Relaxed structures: Sn4S7Se

One point defect at a time was put into Sn4S7Se: S vacancy (site 2 of 7); S vacancy (site 3 of 7); S vacancy (site 7 of 7). The perfect cell has 36 atoms. Its lattice was held, and the atoms relaxed.

A neutral S vacancy (site 2 of 7) in Sn4S7Se (P3m1), 36-atom cell, relaxed in r2SCAN+D3(BJ) (VASP):
35
Lattice="-5.5197 -3.1868 0 -5.5197 3.1868 0 0 0 -23.9244" pbc="T T T"
S -7.14 0.126 -23.513
Sn -7.074 -2.226 -22.622
Sn -3.625 -1.827 -22.622
Sn -5.308 1.184 -21.81
S -5.423 -1.435 -20.9
S -2.114 -0.793 -20.9
S -7.529 -0.098 -17.96
S -3.847 -0.074 -17.94
S -5.667 3.079 -17.94
Sn -5.677 -1.149 -16.501
Sn -7.513 2.032 -16.501
Sn -3.838 2.033 -16.467
S -3.827 -2.202 -15.039
S -5.685 0.967 -15.029
S -1.981 0.973 -15.039
S -7.398 -0.022 -12.012
S -3.717 -0.022 -12.013
S -0.037 -0.022 -12.013
Sn -3.714 -2.145 -10.557
Sn -5.554 1.042 -10.558
Sn -1.874 1.042 -10.557
S -5.55 -1.08 -9.102
S -1.871 -1.08 -9.102
S -3.711 2.106 -9.102
Se -10.96 0.044 -6.015
Se -7.285 0.043 -6.024
Se -3.602 0.046 -6.015
Sn -9.119 -1.016 -4.398
Sn -5.442 -1.014 -4.404
Sn -7.279 2.167 -4.404
S -7.271 -2.071 -2.941
S -9.108 1.111 -2.941
S -5.445 1.105 -2.943
S -10.78 0.012 -0.023
S -3.54 0.218 -0.023

A neutral S vacancy (site 2 of 7) in Sn4S7Se (P3m1), 36-atom cell, relaxed in rev-vdW-DF2 (VASP):
35
Lattice="-5.5645 -3.2127 0 -5.5645 3.2127 0 0 0 -23.6551" pbc="T T T"
S -7.183 0.136 -23.297
Sn -7.129 -2.236 -22.378
Sn -3.646 -1.843 -22.378
Sn -5.345 1.197 -21.553
S -5.46 -1.457 -20.635
S -2.137 -0.787 -20.635
S -7.598 -0.104 -17.796
S -3.885 -0.071 -17.771
S -5.714 3.096 -17.771
Sn -5.727 -1.159 -16.314
Sn -7.576 2.045 -16.314
Sn -3.873 2.047 -16.27
S -3.859 -2.217 -14.829
S -5.737 0.971 -14.816
S -1.995 0.979 -14.829
S -7.46 -0.024 -11.91
S -3.749 -0.023 -11.912
S -0.039 -0.023 -11.912
Sn -3.746 -2.163 -10.432
Sn -1.891 1.05 -10.432
Sn -5.6 1.05 -10.434
S -5.595 -1.089 -8.955
S -1.886 -1.088 -8.955
S -3.742 2.123 -8.954
Se -11.047 0.044 -5.992
Se -7.345 0.043 -6.003
Se -3.63 0.049 -5.992
Sn -5.485 -1.021 -4.356
Sn -7.336 2.186 -4.356
Sn -9.19 -1.022 -4.346
S -7.325 -2.084 -2.87
S -9.177 1.123 -2.87
S -5.49 1.114 -2.873
S -10.867 -0.003 -0.057
S -3.581 0.228 -0.057

A neutral S vacancy (site 3 of 7) in Sn4S7Se (P3m1), 36-atom cell, relaxed in r2SCAN+D3(BJ) (VASP):
35
Lattice="-5.5197 -3.1868 0 -5.5197 3.1868 0 0 0 -23.9244" pbc="T T T"
S -4.148 -0.169 -23.896
S -7.452 0.483 -23.896
Sn -1.825 1.049 -23.012
Sn -3.579 -1.919 -22.168
Sn -5.651 0.866 -22.168
S -3.644 2.099 -21.285
S -5.568 -1.182 -20.847
S -1.764 -0.968 -20.847
S -7.302 -0.047 -17.911
S -3.614 -0.033 -17.911
S -5.444 3.138 -17.908
Sn -5.455 -1.104 -16.463
Sn -7.295 2.082 -16.463
Sn -3.614 2.082 -16.444
S -9.137 1.029 -15
S -5.463 1.018 -15
S -1.771 1.018 -14.999
S -7.362 -0.004 -11.962
S -3.682 -0.003 -11.962
S -5.522 3.183 -11.961
Sn -3.684 -2.127 -10.509
Sn -5.524 1.06 -10.509
Sn -1.844 1.06 -10.508
S -5.525 -1.063 -9.051
S -1.846 -1.065 -9.051
S -3.685 2.123 -9.049
Se -0.064 0.032 -5.956
Se -7.405 0.026 -5.945
Se -3.729 0.02 -5.945
Sn -5.573 -1.038 -4.327
Sn -1.892 -1.035 -4.327
Sn -3.739 2.154 -4.349
S -3.746 -2.111 -2.877
S -5.569 1.106 -2.877
S -1.898 1.091 -2.856

A neutral S vacancy (site 3 of 7) in Sn4S7Se (P3m1), 36-atom cell, relaxed in rev-vdW-DF2 (VASP):
35
Lattice="-5.5645 -3.2127 0 -5.5645 3.2127 0 0 0 -23.6551" pbc="T T T"
Sn -1.843 1.059 -22.784
Sn -3.614 -1.939 -21.916
Sn -5.696 0.88 -21.916
S -3.663 2.11 -21.008
S -5.637 -1.198 -20.592
S -1.785 -0.952 -20.592
S -7.364 -0.049 -17.749
S -3.644 -0.031 -17.749
S -5.484 3.162 -17.745
Sn -5.5 -1.112 -16.28
Sn -7.355 2.099 -16.28
Sn -3.643 2.099 -16.254
S -9.212 1.04 -14.794
S -5.511 1.025 -14.794
S -1.784 1.025 -14.793
S -7.417 -0.008 -11.861
S -3.706 -0.005 -11.861
S -5.561 3.206 -11.86
Sn -9.272 1.065 -10.385
Sn -5.563 1.065 -10.385
Sn -1.854 1.065 -10.383
S -5.564 -1.074 -8.904
S -7.421 2.136 -8.904
S -3.71 2.137 -8.901
Se -7.461 0.026 -5.921
Se -3.758 0.016 -5.921
Se -0.068 0.034 -5.937
Sn -5.618 -1.048 -4.275
Sn -1.906 -1.043 -4.275
Sn -3.772 2.173 -4.306
S -3.781 -2.134 -2.805
S -5.611 1.121 -2.805
S -1.914 1.1 -2.783
S -4.2 -0.18 -0.014
S -7.513 0.508 -0.014

A neutral S vacancy (site 7 of 7) in Sn4S7Se (P3m1), 36-atom cell, relaxed in r2SCAN+D3(BJ) (VASP):
35
Lattice="-5.5197 -3.1868 0 -5.5197 3.1868 0 0 0 -23.9244" pbc="T T T"
S -5.525 -3.156 -23.832
S -7.364 0.031 -23.833
S -3.686 0.031 -23.833
Sn -7.365 -2.095 -22.38
Sn -3.685 -2.095 -22.38
Sn -5.525 1.092 -22.379
S -9.204 -1.035 -20.923
S -5.525 -1.035 -20.922
S -1.846 -1.035 -20.923
S -7.366 -0.041 -17.883
S -3.684 -0.041 -17.883
S -5.525 3.126 -17.893
Sn -5.525 -1.117 -16.447
Sn -7.364 2.076 -16.427
Sn -3.687 2.076 -16.427
S -9.221 1.009 -14.982
S -5.525 1.009 -14.961
S -1.83 1.009 -14.982
S -7.74 -0.315 -12.053
S -3.31 -0.315 -12.053
Sn -5.525 1.09 -11.16
Sn -8.973 1.052 -10.326
Sn -2.077 1.052 -10.326
S -5.525 -1.015 -9.439
S -7.244 2.149 -9
S -3.806 2.149 -9
Se -5.525 -3.093 -5.991
Se -7.356 0.076 -5.994
Se -3.694 0.076 -5.994
Sn -9.204 -0.983 -4.385
Sn -5.525 -0.981 -4.365
Sn -1.846 -0.983 -4.385
S -7.371 -2.05 -2.916
S -3.679 -2.05 -2.916
S -5.525 1.148 -2.915

A neutral S vacancy (site 7 of 7) in Sn4S7Se (P3m1), 36-atom cell, relaxed in rev-vdW-DF2 (VASP):
35
Lattice="-5.5645 -3.2127 0 -5.5645 3.2127 0 0 0 -23.6551" pbc="T T T"
S -5.57 -3.18 -23.6
S -7.423 0.033 -23.6
S -3.717 0.033 -23.6
Sn -7.425 -2.11 -22.124
Sn -3.715 -2.11 -22.124
Sn -5.57 1.102 -22.123
S -9.278 -1.043 -20.647
S -5.57 -1.043 -20.645
S -1.862 -1.043 -20.647
S -7.428 -0.034 -17.714
S -3.712 -0.034 -17.714
S -5.57 3.152 -17.727
Sn -5.57 -1.124 -16.261
Sn -7.423 2.099 -16.234
Sn -3.717 2.099 -16.234
S -9.302 1.021 -14.771
S -1.838 1.021 -14.771
S -5.57 1.022 -14.747
S -7.82 -0.33 -11.955
S -3.32 -0.33 -11.955
Sn -5.57 1.091 -11.063
Sn -9.052 1.055 -10.204
Sn -2.088 1.055 -10.204
S -5.57 -1.012 -9.292
S -7.286 2.147 -8.872
S -3.854 2.147 -8.872
Se -5.57 -3.107 -5.974
Se -7.41 0.076 -5.979
Se -3.73 0.076 -5.979
Sn -9.279 -0.989 -4.347
Sn -5.57 -0.986 -4.311
Sn -1.861 -0.989 -4.347
S -7.436 -2.068 -2.851
S -3.704 -2.068 -2.851
S -5.57 1.164 -2.849
